Bi3SbS6 (R3m)

This crystal was derived from Bi3SbTe6 (R3m; itself made from Bi2Te3 by substitution) by replacing Te by S.

VASP relaxed the cell in PBE+D3(BJ), with PBE PAW potentials (S, Sb, Bi_d), a 450 eV cutoff, Gaussian smearing of 0.02 eV. That geometry also served for the hybrid PBE0 (VASP). A copy was also relaxed with the machine-learned potential PET-MAD-S 1.6+D3(BJ).

Computing times, on virtual CPUs of a shared server
Method | k-points | One run
PBE+D3(BJ) (VASP) | 7×7×7 | 2.7 min on 8 CPUs
SCAN (VASP) | 7×7×7 | 37 min on 6 CPUs
PBE0 (VASP) | 4×4×4 | 6.9 min on 16 CPUs
PET-MAD-S 1.6+D3(BJ) | n/a | under 1 s on 1 CPU
One run is the wall time to compute the 10-atom cell from scratch, at fixed geometry with those k-points, plus any analysis of its bands, orbitals and charges, which differs between methods.

Spin-orbit coupling is left out of the properties listed below, though the crystal holds Bi. The formation energy's elemental references include the S8 molecule.

{"space_group": "R3m (No. 160, hexagonal axes)", "abc_angstrom": [3.979, 3.979, 54.664], "angles": [90, 90, 120], "sites": [["Sb", "3a", 0, 0, 0.2002], ["S", "3a", 0, 0, 0.3938], ["S", "3a", 0, 0, 0.9996], ["S", "3a", 0, 0, 0.107], ["S", "3a", 0, 0, 0.8921], ["S", "3a", 0, 0, 0.5014], ["S", "3a", 0, 0, 0.6053], ["Bi", "3a", 0, 0, 0.2988], ["Bi", "3a", 0, 0, 0.8006], ["Bi", "3a", 0, 0, 0.7004]]}

Method | Band gap (eV) | Formation energy (eV/atom) | Volume per atom (Å³) | Bulk modulus (GPa)
PBE+D3(BJ) | 0.44 | −0.433 | 24.99 | n/a
PBE0 | 1.50 | n/a | n/a | n/a
PET-MAD-S 1.6+D3(BJ) | n/a | −0.458 | 25.44 | 39

In PBE+D3(BJ) the gap is direct; the valence edge is mainly S p; the conduction edge is mainly Bi p, Sb p and S s.

A sample of this composition has been made, with a cell that fits Pnma (Kun et al., 2019).

At 0 K, local-orbital LDA in the program CP2K finds no imaginary vibration at the zone centre.